Computed properties of Mg2WMo (P4mm)

Mg2WMo was modelled from Sc2WMo (P4mm) by replacing Sc by Mg.

How was it computed?
Structure relaxed by r2SCAN in the program VASP. Also run on that structure: RPA@r2SCAN (VASP). Relaxed separately: the machine-learned potential MACE-MPA-0 and WC (GPAW).

Computing times, on virtual CPUs of a shared Intel Xeon server
Method | k-points | One run
r2SCAN (VASP) | 11×11×5 | not given
r2SCAN (GPAW) | 11×11×5 | 2.9 min on 4 CPUs
WC (GPAW) | 11×11×5 | 90 s on 2 CPUs
SCAN (VASP) | 11×11×5 | not given
RPA@r2SCAN (VASP) | n/a | not given
MACE-MPA-0 | n/a | under 1 s on 1 CPU
PBEsol+DMFT (w2dynamics) | 16×16×8 | not given
One run is the wall time to compute the 4-atom cell from scratch, at fixed geometry with those k-points, plus any analysis of its bands, orbitals and charges, which differs between methods. The RPA's time for a cell covers about twenty starts of its program, on the primitive cell and several k-meshes, which count as one run. DMFT's k-points and times are for primitive cells, which can have fewer atoms, and one run covers its bands and all the iterations of its loop.

The RPA's numerical error is about 5 meV per atom in a crystal with a clear gap and 15 in one without, or at times three times that, so it doesn't resolve smaller differences. The Fermi velocity is from interpolated bands, which at times puts it 10 to 20% too low. The density of states is a broadened average over interpolated bands, and can be 20% or more from the value at the Fermi level itself.

Where are the atoms?
The crystal is tetragonal (P4mm). Its primitive cell in extended XYZ format, in Å:
4
Lattice="3.271 0 0 0 3.271 0 0 0 6.8268" pbc="T T T"
Mg 0 0 0.213
Mg 1.636 1.636 2.157
Mo 1.636 1.636 5.191
W 0 0 4.012

What does the calculation predict?
Property | r2SCAN | RPA@r2SCAN | MACE-MPA-0 | WC
Formation energy (eV/atom) | 0.281 | 0.326 | 0.254 | 0.281
Volume per atom (Å³) | 18.26 | n/a | 18.07 | 18.09
Bulk modulus (GPa) | n/a | n/a | 98 | n/a
Density of states at E_F (states/eV per atom) | 0.66 | n/a | n/a | 0.73
Mean Fermi velocity (10⁵ m/s) | 3.7 | n/a | n/a | 3.5

It has no band gap in r2SCAN, and the states at the Fermi level are mainly Mo d and W d. Dynamical mean-field theory (PBEsol+DMFT in w2dynamics; U = 3.2 eV and J = 0.53 eV on Mo d) describes the paramagnet at 600 K. Such results depend on U and J. The paramagnet is a Fermi liquid. It has a mass enhancement of 1.1 and no large unscreened d moment.

What is known of its stability?
At 0 K, MACE-MPA-0 finds no imaginary vibration in a supercell of 16 atoms. In r2SCAN it is unstable against its elements.